Relaxed structures: Ta4RuS8

Biaxial strain was applied to Ta4RuS8 in the (0001) plane. Positive strain is tensile. Indices refer to the conventional cell of the ordered crystal (P-3m1). The atoms and the rest of the lattice relaxed, so that the only stress is the imposed one.

Ta4RuS8 (P-3m1), -1.5% biaxial strain in the (0001) plane, relaxed in PBE+D3(BJ) (VASP):
{"group": "P-3m1", "cell": {"a": 3.274, "c": 23.693}, "sites": [["Ru", "1b", 0, 0, 0.5], ["S", "2d", "1/3", "2/3", 0.3062], ["S", "2d", "1/3", "2/3", 0.4394], ["S", "2d", "1/3", "2/3", 0.8098], ["S", "2d", "1/3", "2/3", 0.9426], ["Ta", "2c", 0, 0, 0.1237], ["Ta", "2c", 0, 0, 0.3724]]}

Ta4RuS8 (P-3m1), +1.5% biaxial strain in the (0001) plane, relaxed in PBE+D3(BJ) (VASP):
{"group": "P-3m1", "cell": {"a": 3.374, "c": 23.377}, "sites": [["Ru", "1b", 0, 0, 0.5], ["S", "2d", "1/3", "2/3", 0.3082], ["S", "2d", "1/3", "2/3", 0.441], ["S", "2d", "1/3", "2/3", 0.8095], ["S", "2d", "1/3", "2/3", 0.9413], ["Ta", "2c", 0, 0, 0.1245], ["Ta", "2c", 0, 0, 0.3738]]}

Ta4RuS8 (P-3m1), +3% biaxial strain in the (0001) plane, relaxed in PBE+D3(BJ) (VASP):
{"group": "P-3m1", "cell": {"a": 3.424, "c": 23.21}, "sites": [["Ru", "1b", 0, 0, 0.5], ["S", "2d", "1/3", "2/3", 0.3089], ["S", "2d", "1/3", "2/3", 0.4416], ["S", "2d", "1/3", "2/3", 0.8094], ["S", "2d", "1/3", "2/3", 0.9409], ["Ta", "2c", 0, 0, 0.1247], ["Ta", "2c", 0, 0, 0.3742]]}

Ta4RuS8 (P-3m1), +3% biaxial strain in the (0001) plane, other dimensions held, relaxed in PBE+D3(BJ) (VASP):
{"group": "P-3m1", "cell": {"a": 3.424, "c": 23.535}, "sites": [["Ru", "1b", 0, 0, 0.5], ["S", "2d", "1/3", "2/3", 0.3111], ["S", "2d", "1/3", "2/3", 0.4423], ["S", "2d", "1/3", "2/3", 0.8097], ["S", "2d", "1/3", "2/3", 0.9397], ["Ta", "2c", 0, 0, 0.1252], ["Ta", "2c", 0, 0, 0.3757]]}
